Computed properties of Nb2MoW5 (Immm)

Nb2MoW5 was modelled from TaMo3 (Immm) by replacing Ta by Nb, then replacing 83.3% of the Mo by W in an ordered pattern.

Our DFT code relaxed the cell in r2SCAN, with our DFT code's soft PAW datasets, plane waves to 500 eV, Gaussian smearing of 0.1 eV. A copy was also relaxed with the hybrid HSE06 (our DFT code), PBEsol (our DFT code) and the machine-learned potential MACE-MPA-0.

Computing times, on virtual CPUs of a shared AMD EPYC server
Method | k-points | One run
r2SCAN (our DFT code) | 12×12×12 | 2.1 min on 2 CPUs
PBEsol (our DFT code) | 12×12×12 | 1.9 min on 1 CPU
OFR2 (VASP) | 12×12×12 | not given
HSE06 (our DFT code) | 10×10×10 | 63 s on 16 CPUs
MACE-MPA-0 | n/a | under 1 s on 1 CPU
One run is the wall time to compute the 8-atom cell from scratch, at fixed geometry with those k-points, plus any analysis of its bands, orbitals and charges, which differs between methods.

HSE06 tends to make a metal's bands too wide and its moments too large, so a GGA is often nearer to measurement. The density of states is a broadened average over interpolated bands, and can be 20% or more from the value at the Fermi level itself.

data_Nb2MoW5
_symmetry_space_group_name_H-M 'Immm'
_symmetry_Int_Tables_number 71
_cell_length_a 3.194
_cell_length_b 4.519
_cell_length_c 18.077
_cell_angle_alpha 90
_cell_angle_beta 90
_cell_angle_gamma 90
loop_
_atom_site_label
_atom_site_fract_x
_atom_site_fract_y
_atom_site_fract_z
W1 0.5 0 0
Mo1 0 0.5 0
W2 0 0 0.3749
W3 0 0.5 0.2484
Nb1 0 0 0.1246

Property | r2SCAN | HSE06 | PBEsol | MACE-MPA-0
Formation energy (eV/atom) | −0.050 | −0.056 | −0.057 | −0.051
Volume per atom (Å³) | 16.30 | 16.16 | 16.02 | 16.45
Bulk modulus (GPa) | n/a | n/a | 281 | 321
Density of states within 0.4 eV of E_F (states/eV per atom) | 0.41 | 0.33 | 0.43 | n/a
Shear modulus (GPa) | n/a | n/a | 127 | 122
Debye temperature from elasticity (K) | n/a | n/a | 377 | 373

It has no band gap in r2SCAN, and the states at the Fermi level are mainly W d and Nb d. It has none in HSE06 either.

At 0 K, PBEsol finds no imaginary vibration at the zone centre. Its r2SCAN energy of mixing from NbMo3 and NbW3 in the Immm structure is +11 meV/atom.